Relaxed structures: VMo2CrO6

In VMo2CrO6, every V atom was replaced by Nb or Ta. Each began in the structure of VMo2CrO6, and the atoms and the lattice relaxed within its symmetry.

NbMo2CrO6 (R3), spin-polarized, relaxed in PBEsol (doubtful):
{"group": "R3", "cell": {"a": 4.709, "c": 16.006}, "sites": [["Cr", "3a", 0, 0, 0.0117], ["Mo", "3a", 0, 0, 0.1871], ["Mo", "3a", 0, 0, 0.6851], ["Nb", "3a", 0, 0, 0.5115], ["O", "9b", 0.0024, 0.3297, 0.9362], ["O", "9b", 0.0114, 0.6672, 0.7622]]}

NbMo2CrO6 (R3), spin-polarized, relaxed in r2SCAN+rVV10 (doubtful):
{"group": "R3", "cell": {"a": 4.847, "c": 15.732}, "sites": [["Cr", "3a", 0, 0, 0.0087], ["Mo", "3a", 0, 0, 0.1892], ["Mo", "3a", 0, 0, 0.6866], ["Nb", "3a", 0, 0, 0.5099], ["O", "9b", 0.0091, 0.3368, 0.6032], ["O", "9b", 0.0186, 0.6696, 0.7622]]}

TaMo2CrO6 (R3), spin-polarized, relaxed in PBEsol (doubtful):
{"group": "R3", "cell": {"a": 4.699, "c": 16.082}, "sites": [["Cr", "3a", 0, 0, 0.0121], ["Mo", "3a", 0, 0, 0.1869], ["Mo", "3a", 0, 0, 0.6854], ["O", "9b", 0.0028, 0.6769, 0.0959], ["O", "9b", 0.0057, 0.3377, 0.6023], ["Ta", "3a", 0, 0, 0.5116]]}

TaMo2CrO6 (R3), spin-polarized, relaxed in r2SCAN+rVV10 (doubtful):
{"group": "R3", "cell": {"a": 4.828, "c": 15.834}, "sites": [["Cr", "3a", 0, 0, 0.0089], ["Mo", "3a", 0, 0, 0.1889], ["Mo", "3a", 0, 0, 0.6872], ["O", "9b", 0.0029, 0.6816, 0.096], ["O", "9b", 0.0126, 0.3348, 0.6024], ["Ta", "3a", 0, 0, 0.5101]]}

NbMo2CrO6 (R3), held on the lattice of VMo2CrO6, spin-polarized, relaxed in r2SCAN (doubtful):
{"group": "R3", "cell": {"a": 4.643, "c": 15.709}, "sites": [["Cr", "3a", 0, 0, 0.9892], ["Mo", "3a", 0, 0, 0.3148], ["Mo", "3a", 0, 0, 0.8124], ["Nb", "3a", 0, 0, 0.4886], ["O", "9b", 0.0006, 0.6784, 0.9049], ["O", "9b", 0.0092, 0.3399, 0.73]]}

NbMo2CrO6 (R3), held on the lattice of VMo2CrO6, spin-polarized, relaxed in PBEsol (doubtful):
{"group": "R3", "cell": {"a": 4.613, "c": 15.668}, "sites": [["Cr", "3a", 0, 0, 0.0129], ["Mo", "3a", 0, 0, 0.1861], ["Mo", "3a", 0, 0, 0.6847], ["Nb", "3a", 0, 0, 0.5125], ["O", "9b", 0.0035, 0.6751, 0.0951], ["O", "9b", 0.0039, 0.3466, 0.603]]}

NbMo2CrO6 (R3), held on the lattice of VMo2CrO6, spin-polarized, relaxed in r2SCAN+rVV10 (doubtful):
{"group": "R3", "cell": {"a": 4.629, "c": 15.698}, "sites": [["Cr", "3a", 0, 0, 0.011], ["Mo", "3a", 0, 0, 0.1875], ["Mo", "3a", 0, 0, 0.6851], ["Nb", "3a", 0, 0, 0.5116], ["O", "9b", 0.0036, 0.327, 0.9367], ["O", "9b", 0.011, 0.6669, 0.7618]]}
